Tetragonal SrMgCr2O8 from first principles

This crystal was modelled from SrCaCr2O8 (I-4m2) by replacing Ca by Mg.

Method
Structure relaxed by HSE06 in our DFT code. Relaxed separately: r2SCAN (our DFT code), the hybrid CAM-B3LYP+SOC (our DFT code) and the machine-learned potential PET-OMAD-S.

Computing times, on virtual CPUs of a shared AMD EPYC server
Method | k-points | One run
HSE06 (our DFT code) | 5×5×5 | 75 s on 2 CPUs
r2SCAN (our DFT code) | 5×5×5 | 48 s on 1 CPU
SCAN+rVV10 (VASP) | 5×5×5 | not given
LAK (VASP) | 5×5×5 | not given
CAM-B3LYP+SOC (our DFT code) | 3×3×3 | 2.1 min on 4 CPUs
HSE06+BSE (VASP) | 5×5×5 | not given
PET-OMAD-S | n/a | under 1 s on 1 CPU
One run is the wall time to compute the 12-atom cell from scratch, at fixed geometry with those k-points, plus any analysis of its bands, orbitals and charges, which differs between methods. Semilocal runs correct the energies, forces and stresses of CAM-B3LYP+SOC (our DFT code) for a coarse k-mesh, and a single run's time leaves them out. The time of a method with +BSE in its name includes its semilocal bands and screening, but not the run whose gap it borrows.

A machine-learned potential finds that this structure, once disturbed, distorts and gains at least 30 meV per atom. The properties listed below are for a state with no moment on Cr. CAM-B3LYP is a long-range-corrected hybrid that was made for molecules, and leaves out a solid's screening. CAM-B3LYP typically makes a semiconductor's gap 2.5 eV too wide.

Structure
data_SrMgCr2O8
_symmetry_space_group_name_H-M 'I-4m2'
_symmetry_Int_Tables_number 119
_cell_length_a 7.217
_cell_length_b 7.217
_cell_length_c 6.248
_cell_angle_alpha 90
_cell_angle_beta 90
_cell_angle_gamma 90
loop_
_atom_site_label
_atom_site_fract_x
_atom_site_fract_y
_atom_site_fract_z
O1 0.184 0 0.3479
O2 0 0.3267 0.0853
Mg1 0.5 0 0.25
Cr1 0 0 0.5
Cr2 0 0.5 0.25
Sr1 0 0 0

Mg has 8 O at 2.36 to 2.44 Å.

Stability
At 0 K, HSE06 finds a vibration that is very soft or unstable.

Properties
Property | Method and value
Band gap (eV) | HSE06 gives 3.85, r2SCAN gives 2.61, CAM-B3LYP+SOC gives 6.99
Formation energy (eV/atom) | HSE06 gives −1.968, r2SCAN gives −2.299
Volume per atom (Å³) | HSE06 gives 13.56, r2SCAN gives 13.49, CAM-B3LYP+SOC gives 13.51, PET-OMAD-S gives 13.34
Harmonic-mean electron mass (m_e) | r2SCAN gives 1.533
Highest TO phonon at Γ (cm⁻¹) | CAM-B3LYP+SOC gives 1013, PET-OMAD-S gives 950

In HSE06 the gap is direct. Excitons were added by the Bethe-Salpeter equation (HSE06+BSE, in VASP), on r2SCAN bands moved rigidly to the gap of HSE06. In tests, such excitons' binding energies lay 10 to 90% above those of published calculations. The ions are held still. In a polar crystal their screening weakens the real binding, at times severalfold if it is well under 1 eV. HSE06's gap is often 1 to 3 eV too narrow in a wide-gap crystal, and about 1 eV in a thin film, which puts the excitons too low by as much, and an index up to 15% too high. In HSE06+BSE, the lowest direct exciton's binding energy is 2.35 eV and the lowest bright exciton's energy is 2.16 eV. The binding energy counts from the smallest direct gap, and that exciton is dark or weak.